Tetragonal Pb3CdS4 from first principles

This crystal was modelled from Pb3CdS4 (P4/mmm) by rearranging the Cd and Pb atoms into a pattern of space group P4mm.

How was it computed?
r2SCAN: meta-GGA DFT (VASP), gave the structure
HSE06: hybrid DFT (VASP), at the r2SCAN geometry
PBEsol: plane-wave DFT (Quantum ESPRESSO), relaxed for itself

Computing times, on virtual CPUs of a shared AMD EPYC server
Method | k-points | One run
r2SCAN (VASP) | 9×9×3 | not given
r2SCAN (GPAW) | 9×9×3 | 2.4 min on 8 CPUs
PBEsol (Quantum ESPRESSO) | 9×9×3 | not given
revTPSS (VASP) | 9×9×3 | not given
MS-B86bl (VASP) | 9×9×3 | not given
B3PW91 (VASP) | 5×5×2 | not given
HSE06 (VASP) | 10×10×4 | not given
One run is the wall time to compute the 8-atom cell from scratch, at fixed geometry with those k-points, plus any analysis of its bands, orbitals and charges, which differs between methods. HSE06 (VASP) takes its exact exchange from every second k-point along each axis.

A machine-learned potential finds that this structure, once disturbed, distorts and gains at least 8 meV per atom. Spin-orbit coupling is left out of the properties listed below, though the crystal holds Pb. The formation energy's elemental references include the S8 molecule.

Where are the atoms?
The crystal is tetragonal (P4/mmm). Its primitive cell in extended XYZ format, in Å:
8
Lattice="4.1674 0 0 0 4.1674 0 0 0 11.6321" pbc="T T T"
S 2.084 2.084 0.223
S 2.084 2.084 5.593
S 0 0 2.908
S 0 0 8.724
Pb 0 0 5.705
Pb 0 0 0.111
Pb 2.084 2.084 8.724
Cd 2.084 2.084 2.908

What is known of its stability?
At 0 K, local-orbital LDA in the program SIESTA finds it unstable, with imaginary vibration at the zone centre (down to 43i cm⁻¹).

What does the calculation predict?
Band gap (eV): r2SCAN gives 0.39, HSE06 gives 0.72, PBEsol gives 0.00
Formation energy (eV/atom): r2SCAN gives −0.652, PBEsol gives −0.527
Volume per atom (Å³): r2SCAN gives 25.25, PBEsol gives 24.31
Harmonic-mean electron mass (m_e): r2SCAN gives 0.340
Harmonic-mean hole mass (m_e): r2SCAN gives 0.13

In r2SCAN the gap is indirect; the valence edge is mainly S p and Pb s; the conduction edge is mainly Cd s and Pb p. The hybrid B3PW91 in the program VASP disagrees on the band gap, giving 1.07 eV.